Relaxed structures from a DFT study of P on Al's site in AlAs (F-43m)

They can include metastable forms and reference structures, such as a clean host or a free molecule. Learned potentials proposed many of the starting structures, and made any amorphous part.

A periodic cell (Al26As27P, charge +2), relaxed in HSE06:
54
Lattice="-8.5181 0 8.5181 0 8.5181 8.5181 -8.5181 8.5181 0" pbc="T T T"
Al -2.861 2.862 0.055
Al -5.664 5.662 0.068
Al -5.669 2.833 2.847
Al -2.844 5.66 2.848
Al -2.85 0.057 2.853
Al -0.056 2.861 2.861
Al -8.45 5.661 2.857
Al -5.656 8.451 2.864
As -4.256 4.249 4.261
As -7.092 7.097 4.282
As -9.929 9.934 4.276
Al -5.666 0.058 5.667
Al -2.842 2.833 5.676
Al -8.461 2.861 5.657
Al -11.353 5.697 5.683
Al -5.668 5.66 5.675
Al -0.065 5.662 5.663
Al -8.513 8.514 5.697
Al -2.864 8.455 5.653
Al -5.692 11.356 5.69
As -7.102 4.275 7.102
As -9.936 7.103 7.1
As -4.276 7.1 7.095
As -12.761 9.934 7.107
As -7.097 9.939 7.099
As -9.936 12.757 7.101
P -8.518 0.016 8.515
Al -5.659 2.858 8.463
Al -8.518 5.694 8.518
Al -2.853 5.663 8.456
Al -11.341 8.514 8.522
Al -5.693 8.515 8.515
Al -8.517 11.338 8.52
As -9.934 4.274 9.933
As -12.756 7.097 9.944
As -7.1 7.104 9.935
As -15.65 9.9 9.907
As -9.938 9.939 9.938
As -4.272 9.935 9.93
As -12.772 12.79 9.947
As -7.096 12.754 9.94
As -9.886 15.661 9.892
Al -8.521 8.515 11.341
Al -11.347 11.356 11.343
Al -5.683 5.696 11.351
As -9.942 7.1 12.758
As -7.106 9.936 12.761
As -12.78 9.962 12.775
As -15.605 12.791 12.783
As -9.95 12.791 12.77
As -12.778 15.622 12.777
As -9.907 9.904 15.647
As -12.786 12.793 15.604
As -15.664 15.66 15.665

A periodic cell (Al26As27P, charge +1, net moment 1 μB), relaxed in HSE06:
54
Lattice="-8.5181 0 8.5181 0 8.5181 8.5181 -8.5181 8.5181 0" pbc="T T T"
Al -2.839 2.838 0.051
Al -0.045 2.845 2.845
Al -5.684 2.858 2.834
Al -2.847 5.681 2.845
Al -5.675 8.474 2.843
Al -2.875 0.033 2.874
Al -8.51 5.673 2.854
As -4.259 4.264 4.259
As -7.108 7.101 4.267
As -9.943 9.943 4.273
Al -5.644 0.033 5.643
Al -8.467 2.838 5.678
Al -2.834 2.855 5.684
Al -11.353 5.678 5.683
Al -5.673 5.681 5.671
Al -0.009 5.671 5.661
Al -8.521 8.522 5.688
Al -2.838 8.468 5.68
Al -5.68 11.351 5.683
As -7.096 4.28 7.098
As -9.94 7.102 7.097
As -4.27 7.099 7.108
As -12.763 9.944 7.092
As -7.101 9.944 7.1
As -9.932 12.794 7.104
Al -5.673 2.845 8.472
Al -14.182 5.673 8.526
Al -8.518 5.693 8.518
Al -2.857 5.67 8.509
Al -11.348 8.523 8.515
Al -5.689 8.522 8.52
Al -8.518 11.36 8.518
P -8.508 17.011 8.528
As -9.938 4.28 9.939
As -12.769 7.101 9.928
As -7.097 7.101 9.938
As -15.65 9.928 9.902
As -9.936 9.945 9.935
As -4.276 9.943 9.944
As -12.789 12.765 9.944
As -7.105 12.795 9.931
As -9.987 15.643 9.977
Al -8.516 8.522 11.347
Al -5.684 5.679 11.353
Al -11.354 11.351 11.355
As -9.928 7.099 12.767
As -12.774 9.936 12.781
As -7.092 9.943 12.76
As -15.61 12.765 12.767
As -9.94 12.763 12.791
As -12.777 15.601 12.777
As -12.763 12.763 15.614
As -15.577 15.645 15.568
As -9.889 9.906 15.665

A periodic cell (Al26As27P), relaxed in HSE06:
54
Lattice="-8.5181 0 8.5181 0 8.5181 8.5181 -8.5181 8.5181 0" pbc="T T T"
Al -2.804 2.813 0.052
Al -0.025 2.838 2.837
Al -5.694 2.899 2.825
Al -5.689 8.508 2.828
Al -2.901 0.03 2.906
As -4.257 4.295 4.26
As -7.118 7.115 4.26
As -9.952 9.967 4.279
Al -5.61 0.032 5.619
Al -8.466 2.814 5.715
Al -2.821 2.896 5.696
Al -11.343 5.659 5.692
Al -5.677 5.708 5.678
Al -8.524 8.541 5.687
Al -2.799 8.486 5.721
Al -5.659 11.347 5.688
As -7.089 4.29 7.104
As -9.936 7.109 7.099
As -4.26 7.106 7.125
As -12.753 9.967 7.085
As -7.101 9.959 7.11
As -9.922 12.846 7.115
Al -5.679 2.841 8.491
Al -8.512 5.701 8.525
Al -11.346 8.541 8.513
Al -5.681 8.537 8.532
Al -8.516 11.394 8.521
Al -11.379 14.205 8.568
P -8.475 16.938 8.561
As -9.932 4.288 9.948
As -12.773 7.116 9.92
As -15.65 9.959 9.897
As -9.925 9.959 9.937
As -7.111 12.849 9.924
As -7.085 7.106 9.95
As -4.279 9.964 9.962
As -12.791 12.745 9.951
As -10.081 15.637 10.063
Al -11.356 5.709 11.36
Al -8.504 8.536 11.356
Al -11.349 11.349 11.377
Al -14.193 14.182 11.363
Al -8.564 14.214 11.377
As -9.91 7.107 12.78
As -12.756 9.91 12.798
As -7.075 9.963 12.759
As -15.605 12.744 12.766
As -9.916 12.739 12.82
As -12.769 15.583 12.787
Al -16.985 14.208 14.18
As -15.488 15.641 15.48
As -12.734 12.739 15.637
As -9.844 9.892 15.71
Al -14.174 14.214 16.992

A periodic cell (Al26As27P, charge -1, net moment 1 μB), relaxed in HSE06:
54
Lattice="-8.5181 0 8.5181 0 8.5181 8.5181 -8.5181 8.5181 0" pbc="T T T"
P -7.883 7.845 0.629
Al -0.049 2.849 2.802
Al -8.532 5.709 2.85
As -4.273 4.305 4.244
As -7.111 7.136 4.267
As -9.967 9.968 4.255
Al -2.844 2.896 5.671
Al -5.688 5.718 5.684
Al -8.534 8.548 5.676
As -7.13 4.28 7.06
As -9.957 7.119 7.079
As -4.255 7.154 7.08
As -12.777 9.971 7.07
As -7.108 9.976 7.085
As -9.94 12.838 7.098
Al -5.713 2.854 8.466
Al -14.18 5.705 8.506
Al -8.532 5.691 8.503
Al -2.873 5.721 8.52
Al -11.359 8.548 8.503
Al -5.683 8.55 8.512
Al -8.525 11.392 8.511
As -9.972 4.279 9.906
As -12.765 7.133 9.927
As -7.121 7.131 9.917
As -9.95 9.977 9.929
As -4.274 10.006 9.906
As -12.812 12.781 9.917
As -7.117 12.828 9.918
As -15.594 9.953 9.952
As -10.035 15.615 10.037
Al -11.348 5.716 11.35
Al -5.71 5.692 11.329
Al -5.703 11.403 11.333
Al -14.181 8.535 11.371
Al -8.524 8.551 11.355
Al -2.908 8.575 11.356
Al -11.375 11.389 11.368
As -15.639 12.779 12.745
As -12.811 15.633 12.746
As -9.954 7.154 12.784
As -12.757 9.948 12.796
As -7.131 10.009 12.764
As -9.936 12.783 12.791
Al -5.679 8.58 14.131
Al -8.517 5.722 14.17
Al -14.186 11.387 14.18
Al -11.382 14.204 14.172
Al -11.272 8.64 14.284
Al -8.626 11.307 14.264
As -15.509 15.616 15.526
As -12.76 12.78 15.618
As -9.769 9.817 15.787
Al -11.29 11.305 16.932

A periodic cell (Al26As27P, charge -2), relaxed in HSE06:
54
Lattice="-8.5181 0 8.5181 0 8.5181 8.5181 -8.5181 8.5181 0" pbc="T T T"
Al -2.761 2.799 0.052
Al -5.684 2.917 2.838
Al -8.561 5.724 2.884
Al -11.381 8.585 2.947
As -7.085 7.148 4.249
As -4.24 4.304 4.279
As -9.897 10.019 4.277
Al -11.318 5.667 5.716
Al -5.691 5.715 5.693
Al -2.813 8.518 5.707
Al -14.092 8.575 5.663
Al -8.51 8.552 5.684
Al -11.315 11.407 5.72
Al -8.467 2.791 5.766
As -7.056 4.265 7.135
As -9.907 7.123 7.126
As -4.274 7.126 7.114
As -12.756 10.016 7.135
As -7.083 9.973 7.12
As -9.908 12.843 7.124
P -0.492 7.824 8.054
Al -14.151 5.726 8.472
Al -8.493 5.679 8.542
Al -2.8 5.764 8.534
Al -5.668 8.542 8.545
Al -11.349 8.551 8.525
Al -8.507 11.403 8.531
Al -14.249 11.314 8.656
As -15.78 9.83 9.763
As -12.783 7.147 9.95
As -12.762 12.791 9.924
As -7.102 12.875 9.932
As -9.901 4.267 9.981
As -7.069 7.108 9.97
As -9.915 9.971 9.955
As -4.262 9.976 9.982
As -10.129 15.61 10.137
Al -11.342 5.716 11.349
Al -14.279 8.646 11.271
Al -16.895 11.312 11.297
Al -8.491 8.543 11.372
Al -11.364 11.383 11.383
Al -14.154 14.181 11.393
As -9.919 7.125 12.768
As -12.774 9.922 12.778
As -7.052 9.972 12.781
As -9.892 12.735 12.846
As -15.621 12.786 12.785
As -12.731 15.614 12.822
Al -8.488 5.754 14.228
Al -14.169 11.38 14.189
As -15.428 15.614 15.439
As -9.908 9.871 15.659
As -12.71 12.739 15.658

A periodic cell (Al26As27P, charge +2), relaxed in DD-RSH-CAM:
54
Lattice="-8.5181 0 8.5181 0 8.5181 8.5181 -8.5181 8.5181 0" pbc="T T T"
Al -2.86 2.861 0.053
Al -5.665 5.663 0.067
Al -5.669 2.832 2.847
Al -2.844 5.66 2.848
Al -2.849 0.055 2.852
Al -0.055 2.859 2.86
Al -8.451 5.662 2.855
Al -5.657 8.452 2.863
As -4.256 4.249 4.261
As -7.092 7.097 4.282
As -9.928 9.934 4.276
Al -5.668 0.057 5.668
Al -8.462 2.859 5.658
Al -11.353 5.697 5.683
Al -5.668 5.66 5.675
Al -0.064 5.663 5.665
Al -8.513 8.514 5.696
Al -2.863 8.456 5.655
Al -11.36 11.35 5.676
Al -5.692 11.356 5.69
As -7.102 4.274 7.102
As -9.936 7.103 7.1
As -4.276 7.1 7.096
As -12.761 9.934 7.107
As -7.097 9.939 7.099
As -9.936 12.757 7.101
P -8.518 0.016 8.515
Al -5.661 2.856 8.464
Al -8.518 5.694 8.518
Al -2.851 5.664 8.457
Al -11.341 8.513 8.523
Al -5.692 8.515 8.515
Al -8.517 11.339 8.52
As -9.934 4.274 9.933
As -12.757 7.097 9.944
As -7.1 7.104 9.935
As -15.651 9.899 9.906
As -9.938 9.939 9.938
As -4.271 9.935 9.93
As -12.772 12.79 9.947
As -7.096 12.755 9.94
As -9.884 15.663 9.89
Al -8.521 8.515 11.341
Al -11.347 11.356 11.343
Al -5.683 5.696 11.352
As -9.942 7.1 12.758
As -7.106 9.936 12.762
As -12.78 9.963 12.774
As -15.605 12.792 12.783
As -9.95 12.791 12.77
As -12.778 15.622 12.777
As -9.906 9.903 15.649
As -12.786 12.794 15.604
As -15.665 15.661 15.666

A periodic cell (Al26As27P, charge +1, net moment 1 μB), relaxed in DD-RSH-CAM:
54
Lattice="-8.5181 0 8.5181 0 8.5181 8.5181 -8.5181 8.5181 0" pbc="T T T"
Al -2.838 2.837 0.05
Al -0.044 2.843 2.843
Al -5.684 2.857 2.834
Al -2.847 5.681 2.845
Al -5.676 8.475 2.842
Al -2.873 0.032 2.872
Al -8.51 5.674 2.853
As -4.259 4.264 4.259
As -7.108 7.101 4.267
As -9.943 9.943 4.272
Al -5.646 0.032 5.645
Al -8.468 2.837 5.68
Al -2.833 2.855 5.684
Al -11.353 5.678 5.683
Al -5.673 5.681 5.671
Al -0.009 5.672 5.663
Al -8.521 8.522 5.688
Al -2.837 8.468 5.681
Al -5.68 11.351 5.683
As -7.097 4.28 7.098
As -9.94 7.102 7.096
As -4.269 7.099 7.108
As -12.763 9.944 7.093
As -7.101 9.945 7.1
As -9.932 12.794 7.105
Al -5.674 2.844 8.473
Al -14.183 5.674 8.526
Al -8.518 5.693 8.518
Al -2.856 5.672 8.51
Al -11.348 8.522 8.515
Al -5.689 8.522 8.52
Al -8.518 11.36 8.518
P -8.508 17.011 8.528
As -9.938 4.28 9.939
As -12.769 7.101 9.928
As -7.097 7.101 9.939
As -15.652 9.926 9.901
As -9.936 9.945 9.935
As -4.275 9.943 9.944
As -12.788 12.766 9.944
As -7.105 12.795 9.931
As -9.984 15.645 9.973
Al -8.516 8.522 11.347
Al -5.683 5.679 11.353
Al -11.354 11.351 11.356
As -9.929 7.1 12.767
As -12.774 9.936 12.781
As -7.092 9.943 12.761
As -15.611 12.766 12.767
As -9.94 12.763 12.791
As -12.777 15.602 12.777
As -12.763 12.763 15.615
As -15.58 15.647 15.572
As -9.887 9.904 15.667

A periodic cell (Al26As27P), relaxed in DD-RSH-CAM:
54
Lattice="-8.5181 0 8.5181 0 8.5181 8.5181 -8.5181 8.5181 0" pbc="T T T"
Al -2.802 2.811 0.052
Al -0.024 2.836 2.835
Al -5.694 2.899 2.825
Al -5.69 8.508 2.827
Al -2.899 0.03 2.904
As -4.257 4.295 4.26
As -7.117 7.116 4.26
As -9.952 9.967 4.279
Al -5.612 0.033 5.621
Al -8.467 2.812 5.717
Al -2.821 2.896 5.696
Al -11.344 5.658 5.692
Al -5.677 5.708 5.678
Al -8.524 8.541 5.687
Al -2.797 8.486 5.723
As -7.089 4.29 7.104
As -9.937 7.108 7.098
As -4.26 7.107 7.125
As -12.753 9.967 7.085
As -7.101 9.96 7.11
As -9.922 12.846 7.115
Al -5.68 2.839 8.491
Al -8.512 5.701 8.525
Al -11.346 8.541 8.513
Al -5.681 8.537 8.531
Al -8.516 11.394 8.521
Al -11.378 14.206 8.567
P -8.475 16.938 8.56
As -9.932 4.288 9.947
As -12.773 7.116 9.92
As -15.652 9.956 9.895
As -9.925 9.96 9.938
As -12.791 12.745 9.95
As -7.112 12.85 9.924
As -7.085 7.106 9.951
As -4.279 9.965 9.961
As -10.076 15.64 10.058
Al -11.355 5.709 11.36
Al -8.504 8.536 11.356
Al -11.349 11.349 11.378
Al -14.193 14.181 11.364
Al -8.563 14.215 11.377
As -9.91 7.108 12.779
As -12.756 9.909 12.798
As -7.075 9.964 12.76
As -15.607 12.744 12.766
As -9.915 12.739 12.819
As -12.769 15.584 12.787
Al -14.176 11.348 14.205
Al -16.986 14.209 14.181
As -15.492 15.644 15.485
As -12.734 12.739 15.638
As -9.843 9.889 15.712
Al -14.174 14.215 16.993

A periodic cell (Al26As27P, charge -1, net moment 1 μB), relaxed in DD-RSH-CAM:
54
Lattice="-8.5181 0 8.5181 0 8.5181 8.5181 -8.5181 8.5181 0" pbc="T T T"
P -7.885 7.846 0.627
Al -0.049 2.848 2.801
Al -8.534 5.708 2.851
As -4.273 4.305 4.244
As -7.111 7.137 4.266
As -9.967 9.968 4.254
Al -2.844 2.896 5.671
Al -5.688 5.718 5.683
Al -8.534 8.548 5.676
As -7.13 4.28 7.06
As -9.957 7.12 7.079
As -4.256 7.155 7.08
As -12.777 9.972 7.07
As -7.109 9.976 7.085
As -9.94 12.838 7.098
Al -5.714 2.853 8.466
Al -14.179 5.704 8.505
Al -8.532 5.691 8.503
Al -2.872 5.722 8.52
Al -11.359 8.548 8.503
Al -5.683 8.55 8.512
Al -8.525 11.392 8.511
As -9.973 4.279 9.906
As -12.766 7.134 9.926
As -7.121 7.132 9.917
As -15.597 9.951 9.95
As -9.95 9.977 9.929
As -4.275 10.007 9.905
As -12.813 12.78 9.917
As -7.118 12.831 9.918
As -10.032 15.617 10.035
Al -11.349 5.716 11.349
Al -5.71 5.692 11.329
Al -5.703 11.404 11.333
Al -14.18 8.537 11.371
Al -8.524 8.551 11.355
Al -2.907 8.575 11.355
Al -11.375 11.389 11.368
As -15.64 12.779 12.745
As -12.812 15.633 12.746
As -9.954 7.154 12.784
As -12.755 9.948 12.798
As -7.131 10.01 12.763
As -9.936 12.782 12.793
Al -5.679 8.58 14.131
Al -8.517 5.722 14.17
Al -14.186 11.387 14.18
Al -11.382 14.204 14.172
Al -11.27 8.639 14.285
Al -8.624 11.305 14.266
As -15.511 15.618 15.528
As -12.758 12.779 15.619
As -9.763 9.812 15.793
Al -11.288 11.303 16.933

A periodic cell (Al26As27P, charge -2), relaxed in DD-RSH-CAM:
54
Lattice="-8.5181 0 8.5181 0 8.5181 8.5181 -8.5181 8.5181 0" pbc="T T T"
Al -2.759 2.798 0.053
Al -5.684 2.917 2.838
Al -8.559 5.723 2.885
Al -11.38 8.587 2.946
As -7.085 7.149 4.249
As -4.24 4.304 4.279
As -9.896 10.02 4.276
Al -11.318 5.666 5.716
Al -5.691 5.714 5.693
Al -2.813 8.519 5.707
Al -14.093 8.577 5.664
Al -8.51 8.552 5.684
Al -11.314 11.408 5.721
Al -8.466 2.789 5.768
As -7.055 4.265 7.135
As -9.907 7.123 7.126
As -4.273 7.126 7.114
As -12.756 10.017 7.136
As -7.082 9.973 7.12
As -9.907 12.845 7.125
P -0.489 7.825 8.056
Al -14.151 5.726 8.474
Al -8.493 5.679 8.542
Al -2.8 5.764 8.535
Al -5.669 8.541 8.545
Al -11.349 8.551 8.525
Al -8.507 11.403 8.53
Al -14.251 11.312 8.656
As -15.787 9.823 9.756
As -12.762 12.79 9.922
As -7.102 12.875 9.931
As -9.901 4.267 9.982
As -12.783 7.148 9.951
As -7.068 7.108 9.97
As -9.916 9.972 9.955
As -4.263 9.976 9.982
As -10.124 15.613 10.134
Al -11.342 5.716 11.349
Al -14.281 8.647 11.268
Al -16.895 11.31 11.294
Al -8.491 8.542 11.372
Al -11.365 11.383 11.383
Al -14.154 14.181 11.393
As -9.919 7.125 12.768
As -12.775 9.921 12.777
As -7.052 9.973 12.78
As -9.89 12.735 12.846
As -15.622 12.786 12.784
As -12.731 15.615 12.822
Al -8.488 5.754 14.228
Al -14.168 11.381 14.189
As -15.432 15.617 15.444
As -9.904 9.868 15.662
As -12.71 12.739 15.66

A periodic cell (Al26As27P, charge +1, atomic moments summing to 0.5 μB), relaxed in r2SCAN:
54
Lattice="-8.5181 0 8.5181 0 8.5181 8.5181 -8.5181 8.5181 0" pbc="T T T"
Al -5.663 5.671 0.016
P -8.509 8.507 0.01
Al -2.843 2.838 0.051
Al -0.044 2.846 2.849
Al -5.684 2.861 2.833
Al -2.845 5.672 2.84
Al -5.673 8.473 2.846
Al -2.876 0.028 2.872
Al -8.505 5.67 2.857
As -4.26 4.266 4.259
As -7.104 7.101 4.268
As -9.943 9.941 4.274
Al -5.648 0.032 5.645
Al -8.468 2.838 5.675
Al -2.836 2.856 5.681
Al -11.349 5.672 5.688
Al -5.678 5.674 5.674
Al -0.02 5.67 5.66
Al -8.519 8.52 5.688
Al -2.84 8.464 5.679
Al -5.68 11.342 5.683
As -7.102 4.275 7.103
As -9.94 7.105 7.097
As -4.274 7.098 7.102
As -12.761 9.943 7.093
As -7.102 9.941 7.099
As -9.931 12.787 7.108
Al -5.67 2.846 8.474
Al -8.519 5.695 8.518
Al -2.86 5.668 8.502
Al -11.349 8.521 8.518
Al -5.69 8.52 8.517
Al -8.52 11.35 8.518
As -9.933 4.274 9.934
As -12.768 7.101 9.933
As -7.099 7.104 9.939
As -15.64 9.937 9.913
As -9.939 9.941 9.937
As -4.28 9.941 9.943
As -12.781 12.764 9.945
As -7.112 12.789 9.927
As -9.991 15.628 9.979
Al -5.688 5.674 11.349
Al -8.521 8.521 11.347
Al -11.354 11.343 11.357
As -9.936 7.097 12.762
As -12.772 9.93 12.783
As -7.093 9.943 12.756
As -15.61 12.765 12.776
As -9.941 12.76 12.786
As -12.779 15.593 12.779
As -12.77 12.762 15.614
As -15.578 15.632 15.567
As -9.897 9.912 15.657
